Relaxed structures: Zr5Ti2N7

The amount of Nb in Zr5Ti2N7 was varied, by putting it in place of one Ti atom in cells of 70 and 28 atoms. In each cell the atoms and the lattice relaxed.

Zr5Ti2N7 (I4/mmm), relaxed in PBEsol:
{"group": "I4/mmm", "cell": {"a": 3.167, "c": 31.208}, "sites": [["N", "2a", 0, 0, 0], ["N", "4e", 0, 0, 0.1434], ["N", "4e", 0, 0, 0.2874], ["N", "4e", 0, 0, 0.4261], ["Ti", "4e", 0, 0, 0.3566], ["Zr", "2b", 0, 0, 0.5], ["Zr", "4e", 0, 0, 0.0738], ["Zr", "4e", 0, 0, 0.2127]]}

Zr5Ti2N7 (I4/mmm), relaxed in r2SCAN+SOC:
{"group": "I4/mmm", "cell": {"a": 3.19, "c": 31.461}, "sites": [["N", "2a", 0, 0, 0], ["N", "4e", 0, 0, 0.1434], ["N", "4e", 0, 0, 0.2871], ["N", "4e", 0, 0, 0.4263], ["Ti", "4e", 0, 0, 0.3567], ["Zr", "2b", 0, 0, 0.5], ["Zr", "4e", 0, 0, 0.0742], ["Zr", "4e", 0, 0, 0.2123]]}

Zr5Ti2N7 (I4/mmm), relaxed in HSE06:
{"group": "I4/mmm", "cell": {"a": 3.173, "c": 31.281}, "sites": [["N", "2a", 0, 0, 0], ["N", "4e", 0, 0, 0.1434], ["N", "4e", 0, 0, 0.2871], ["N", "4e", 0, 0, 0.4264], ["Ti", "4e", 0, 0, 0.3567], ["Zr", "2b", 0, 0, 0.5], ["Zr", "4e", 0, 0, 0.0743], ["Zr", "4e", 0, 0, 0.2123]]}

Zr5Ti2N7 (I4/mmm), relaxed in HSEsol:
{"group": "I4/mmm", "cell": {"a": 3.155, "c": 31.079}, "sites": [["N", "2a", 0, 0, 0], ["N", "4e", 0, 0, 0.1434], ["N", "4e", 0, 0, 0.2873], ["N", "4e", 0, 0, 0.4261], ["Ti", "4e", 0, 0, 0.3566], ["Zr", "2b", 0, 0, 0.5], ["Zr", "4e", 0, 0, 0.0741], ["Zr", "4e", 0, 0, 0.2126]]}

Nb substituting for Ti in Zr5Ti2N7 (I4/mmm), 10% Nb, relaxed in r2SCAN:
{"group": "I4", "cell": {"a": 7.133, "c": 31.542}, "sites": [["N", "2a", 0, 0, 0.0871], ["N", "2a", 0, 0, 0.2261], ["N", "2a", 0, 0, 0.3715], ["N", "2a", 0, 0, 0.5155], ["N", "2a", 0, 0, 0.6568], ["N", "2a", 0, 0, 0.7999], ["N", "2a", 0, 0, 0.9434], ["N", "8c", 0.0998, 0.3, 0.013], ["N", "8c", 0.0999, 0.3001, 0.2999], ["N", "8c", 0.1, 0.3001, 0.8736], ["N", "8c", 0.1, 0.3, 0.7263], ["N", "8c", 0.1001, 0.3004, 0.5871], ["N", "8c", 0.1001, 0.3002, 0.1567], ["N", "8c", 0.1034, 0.3083, 0.4433], ["Nb", "2a", 0, 0, 0.4438], ["Ti", "2a", 0, 0, 0.1568], ["Ti", "8c", 0.1015, 0.3011, 0.6568], ["Ti", "8c", 0.1052, 0.3028, 0.9431], ["Zr", "2a", 0, 0, 0.012], ["Zr", "2a", 0, 0, 0.2994], ["Zr", "2a", 0, 0, 0.5881], ["Zr", "2a", 0, 0, 0.7256], ["Zr", "2a", 0, 0, 0.8744], ["Zr", "8c", 0.0995, 0.2994, 0.5124], ["Zr", "8c", 0.1, 0.3, 0.374], ["Zr", "8c", 0.1003, 0.2999, 0.0879], ["Zr", "8c", 0.1003, 0.2998, 0.7999], ["Zr", "8c", 0.1003, 0.3003, 0.2257]]}

Nb substituting for Ti in Zr5Ti2N7 (I4/mmm), 10% Nb, relaxed in PBEsol:
{"group": "I4", "cell": {"a": 7.082, "c": 31.281}, "sites": [["N", "2a", 0, 0, 0.0874], ["N", "2a", 0, 0, 0.226], ["N", "2a", 0, 0, 0.372], ["N", "2a", 0, 0, 0.5147], ["N", "2a", 0, 0, 0.6567], ["N", "2a", 0, 0, 0.7999], ["N", "2a", 0, 0, 0.9434], ["N", "8c", 0.0999, 0.3001, 0.1567], ["N", "8c", 0.0999, 0.3001, 0.2999], ["N", "8c", 0.1, 0.3001, 0.0127], ["N", "8c", 0.1, 0.3002, 0.5874], ["N", "8c", 0.1, 0.3, 0.7261], ["N", "8c", 0.1, 0.3001, 0.8738], ["N", "8c", 0.1025, 0.3063, 0.4434], ["Nb", "2a", 0, 0, 0.4435], ["Ti", "2a", 0, 0, 0.1567], ["Ti", "8c", 0.101, 0.3006, 0.6567], ["Ti", "8c", 0.1013, 0.3012, 0.9433], ["Zr", "2a", 0, 0, 0.0127], ["Zr", "2a", 0, 0, 0.2996], ["Zr", "2a", 0, 0, 0.5876], ["Zr", "2a", 0, 0, 0.726], ["Zr", "2a", 0, 0, 0.8739], ["Zr", "8c", 0.0999, 0.2999, 0.5129], ["Zr", "8c", 0.1001, 0.3001, 0.3736], ["Zr", "8c", 0.1001, 0.2999, 0.0875], ["Zr", "8c", 0.1002, 0.2999, 0.7999], ["Zr", "8c", 0.1003, 0.3002, 0.2261]]}

Nb substituting for Ti in Zr5Ti2N7 (I4/mmm), 10% Nb, relaxed in r2SCAN+SOC:
{"group": "I4", "cell": {"a": 7.133, "c": 31.541}, "sites": [["N", "2a", 0, 0, 0.0568], ["N", "2a", 0, 0, 0.1999], ["N", "2a", 0, 0, 0.3434], ["N", "2a", 0, 0, 0.487], ["N", "2a", 0, 0, 0.6261], ["N", "2a", 0, 0, 0.7715], ["N", "2a", 0, 0, 0.9155], ["N", "8c", 0.0998, 0.3, 0.413], ["N", "8c", 0.0999, 0.3001, 0.6999], ["N", "8c", 0.1, 0.3001, 0.2736], ["N", "8c", 0.1, 0.3, 0.1264], ["N", "8c", 0.1001, 0.3002, 0.5567], ["N", "8c", 0.1001, 0.3004, 0.9871], ["N", "8c", 0.1034, 0.3083, 0.8433], ["Nb", "2a", 0, 0, 0.8438], ["Ti", "2a", 0, 0, 0.5568], ["Ti", "8c", 0.1015, 0.3011, 0.0568], ["Ti", "8c", 0.1053, 0.3028, 0.3431], ["Zr", "2a", 0, 0, 0.1256], ["Zr", "2a", 0, 0, 0.2744], ["Zr", "2a", 0, 0, 0.412], ["Zr", "2a", 0, 0, 0.6994], ["Zr", "2a", 0, 0, 0.9881], ["Zr", "8c", 0.0995, 0.2994, 0.9124], ["Zr", "8c", 0.1, 0.3, 0.774], ["Zr", "8c", 0.1003, 0.2999, 0.4879], ["Zr", "8c", 0.1003, 0.2998, 0.1999], ["Zr", "8c", 0.1003, 0.3003, 0.6257]]}

Nb substituting for Ti in Zr5Ti2N7 (I4/mmm), 10% Nb, relaxed in HSE06:
{"group": "I4", "cell": {"a": 7.093, "c": 31.378}, "sites": [["N", "2a", 0, 0, 0.0568], ["N", "2a", 0, 0, 0.1999], ["N", "2a", 0, 0, 0.3434], ["N", "2a", 0, 0, 0.4869], ["N", "2a", 0, 0, 0.626], ["N", "2a", 0, 0, 0.7715], ["N", "2a", 0, 0, 0.916], ["N", "8c", 0.0998, 0.2999, 0.4129], ["N", "8c", 0.0998, 0.3003, 0.6999], ["N", "8c", 0.0999, 0.3001, 0.2737], ["N", "8c", 0.1001, 0.3, 0.1264], ["N", "8c", 0.1003, 0.3007, 0.987], ["N", "8c", 0.1004, 0.3006, 0.5567], ["N", "8c", 0.1049, 0.3104, 0.8433], ["Nb", "2a", 0, 0, 0.8442], ["Ti", "2a", 0, 0, 0.5567], ["Ti", "8c", 0.1038, 0.3025, 0.0568], ["Ti", "8c", 0.1113, 0.3058, 0.343], ["Zr", "2a", 0, 0, 0.1255], ["Zr", "2a", 0, 0, 0.2748], ["Zr", "2a", 0, 0, 0.4117], ["Zr", "2a", 0, 0, 0.6993], ["Zr", "2a", 0, 0, 0.9881], ["Zr", "8c", 0.0991, 0.2991, 0.9124], ["Zr", "8c", 0.0999, 0.3002, 0.7739], ["Zr", "8c", 0.1006, 0.3006, 0.6258], ["Zr", "8c", 0.1006, 0.3001, 0.4879], ["Zr", "8c", 0.1008, 0.3, 0.2]]}

Nb substituting for Ti in Zr5Ti2N7 (I4/mmm), 10% Nb, relaxed in HSEsol:
{"group": "I4", "cell": {"a": 7.053, "c": 31.18}, "sites": [["N", "2a", 0, 0, 0.0872], ["N", "2a", 0, 0, 0.2258], ["N", "2a", 0, 0, 0.3716], ["N", "2a", 0, 0, 0.5158], ["N", "2a", 0, 0, 0.6568], ["N", "2a", 0, 0, 0.7999], ["N", "2a", 0, 0, 0.9434], ["N", "8c", 0.0998, 0.3003, 0.2999], ["N", "8c", 0.0998, 0.3, 0.0128], ["N", "8c", 0.1, 0.3001, 0.8738], ["N", "8c", 0.1001, 0.3, 0.7262], ["N", "8c", 0.1002, 0.3006, 0.5872], ["N", "8c", 0.1004, 0.3006, 0.1567], ["N", "8c", 0.1045, 0.31, 0.4433], ["Nb", "2a", 0, 0, 0.4442], ["Ti", "2a", 0, 0, 0.1566], ["Ti", "8c", 0.1044, 0.3027, 0.6567], ["Ti", "8c", 0.1096, 0.305, 0.9431], ["Zr", "2a", 0, 0, 0.012], ["Zr", "2a", 0, 0, 0.2993], ["Zr", "2a", 0, 0, 0.588], ["Zr", "2a", 0, 0, 0.7257], ["Zr", "2a", 0, 0, 0.8745], ["Zr", "8c", 0.0993, 0.2992, 0.5126], ["Zr", "8c", 0.1, 0.3001, 0.3738], ["Zr", "8c", 0.1005, 0.3001, 0.0877], ["Zr", "8c", 0.1006, 0.3006, 0.226], ["Zr", "8c", 0.1006, 0.3, 0.8]]}

Nb substituting for Ti in Zr5Ti2N7 (I4/mmm), 25% Nb, relaxed in r2SCAN:
28
Lattice="3.1914 3.1914 0 3.1912 -3.1912 0 -1.5957 -1.5957 -15.8078" pbc="T T T"
Zr 1.596 -1.596 -13.47
N 0 0 -13.484
N 3.191 0 -13.547
Zr 1.596 1.596 -13.478
N 1.596 -1.596 -11.275
Ti 0 0 -11.282
Nb 3.191 0 -11.274
N 1.596 1.596 -11.274
Zr 1.596 -1.596 -9.083
N 0 0 -9.069
Zr 1.596 1.596 -9.074
N 3.191 0 -9.009
N 1.596 -1.596 -6.731
Zr 0 0 -6.704
Zr 3.191 0 -6.687
N 1.596 1.596 -6.732
Ti 1.596 -1.596 -4.509
N 0 0 -4.529
N 3.191 0 -4.531
Ti 1.596 1.596 -4.53
Zr 0 0 -2.353
Zr 3.191 0 -2.363
N 1.596 -1.596 -2.328
N 1.596 1.596 -2.331
Zr 1.596 -1.596 -0.033
N 0 0 -0.007
N 3.191 0 -0.003
Zr 1.596 1.596 -0.004

Nb substituting for Ti in Zr5Ti2N7 (I4/mmm), 25% Nb, relaxed in PBEsol:
28
Lattice="3.1692 3.1692 0 3.1692 -3.1692 0 -1.5846 -1.5846 -15.6755" pbc="T T T"
Zr 1.585 -1.585 -13.372
N 0 0 -13.367
N 3.169 0 -13.423
Zr 1.585 1.585 -13.378
N 1.585 -1.585 -11.181
Ti 0 0 -11.184
Nb 3.169 0 -11.179
N 1.585 1.585 -11.18
Zr 1.585 -1.585 -8.992
N 0 0 -9
Zr 1.585 1.585 -8.985
N 3.169 0 -8.944
N 1.585 -1.585 -6.666
Zr 0 0 -6.66
N 1.585 1.585 -6.665
Zr 3.169 0 -6.645
Ti 1.585 -1.585 -4.477
N 0 0 -4.492
N 3.169 0 -4.492
Ti 1.585 1.585 -4.492
N 1.585 -1.585 -2.315
Zr 0 0 -2.323
Zr 3.169 0 -2.329
N 1.585 1.585 -2.318
Zr 1.585 -1.585 -0.029
N 0 0 -0.007
N 3.169 0 -0.004
Zr 1.585 1.585 -0.006

Nb substituting for Ti in Zr5Ti2N7 (I4/mmm), 25% Nb, relaxed in r2SCAN+SOC:
28
Lattice="3.1915 3.1915 0 3.1913 -3.1913 0 -1.5957 -1.5957 -15.8076" pbc="T T T"
Zr 1.596 -1.596 -13.47
N 0 0 -13.484
N 3.191 0 -13.546
Zr 1.596 1.596 -13.478
N 1.596 -1.596 -11.275
Ti 0 0 -11.282
Nb 3.191 0 -11.275
N 1.596 1.596 -11.274
Zr 1.596 -1.596 -9.082
N 0 0 -9.069
Zr 1.596 1.596 -9.074
N 3.191 0 -9.009
N 1.596 -1.596 -6.731
Zr 0 0 -6.704
Zr 3.191 0 -6.687
N 1.596 1.596 -6.732
Ti 1.596 -1.596 -4.509
N 0 0 -4.529
N 3.191 0 -4.531
Ti 1.596 1.596 -4.53
Zr 0 0 -2.353
Zr 3.191 0 -2.363
N 1.596 -1.596 -2.328
N 1.596 1.596 -2.33
Zr 1.596 -1.596 -0.033
N 0 0 -0.007
N 3.191 0 -0.003
Zr 1.596 1.596 -0.004

Nb substituting for Ti in Zr5Ti2N7 (I4/mmm), 25% Nb, relaxed in HSE06:
28
Lattice="3.1732 3.1732 0 3.1727 -3.1727 0 -1.5866 -1.5866 -15.7283" pbc="T T T"
N 3.173 0 -13.482
Zr 1.586 -1.586 -13.397
N 0 0 -13.414
Zr 1.587 1.587 -13.412
N 1.586 -1.586 -11.217
Ti 0 0 -11.225
Nb 3.173 0 -11.222
N 1.587 1.587 -11.216
Zr 1.586 -1.586 -9.041
N 0 0 -9.026
N 3.173 0 -8.96
Zr 1.587 1.587 -9.027
N 1.586 -1.586 -6.699
Zr 0 0 -6.673
N 1.587 1.587 -6.701
Zr 3.173 0 -6.647
Ti 1.586 -1.586 -4.48
N 0 0 -4.506
N 3.173 0 -4.509
Ti 1.587 1.587 -4.512
Zr 3.173 0 -2.358
N 1.586 -1.586 -2.315
Zr 0 0 -2.338
N 1.587 1.587 -2.318
Zr 1.586 -1.586 -0.035
N 0 0 -0.007
N 3.173 0 -0.003
Zr 1.587 1.587 0

Nb substituting for Ti in Zr5Ti2N7 (I4/mmm), 25% Nb, relaxed in HSEsol:
28
Lattice="3.1554 3.1554 0 3.155 -3.155 0 -1.5777 -1.5777 -15.6309" pbc="T T T"
N 3.155 0 -13.396
Zr 1.577 -1.577 -13.319
N 0 0 -13.326
Zr 1.578 1.578 -13.334
Ti 0 0 -11.154
N 1.577 -1.577 -11.148
Nb 3.155 0 -11.148
N 1.578 1.578 -11.148
Zr 1.577 -1.577 -8.98
N 0 0 -8.973
Zr 1.578 1.578 -8.967
N 3.155 0 -8.906
N 1.577 -1.577 -6.653
N 1.578 1.578 -6.653
Zr 0 0 -6.637
Zr 3.155 0 -6.612
Ti 1.577 -1.577 -4.454
N 0 0 -4.478
N 3.155 0 -4.481
Ti 1.578 1.578 -4.483
N 1.577 -1.577 -2.305
Zr 0 0 -2.319
Zr 3.155 0 -2.338
N 1.578 1.578 -2.309
Zr 1.577 -1.577 -0.036
N 0 0 -0.006
N 3.155 0 -0.003
Zr 1.578 1.578 -0.002
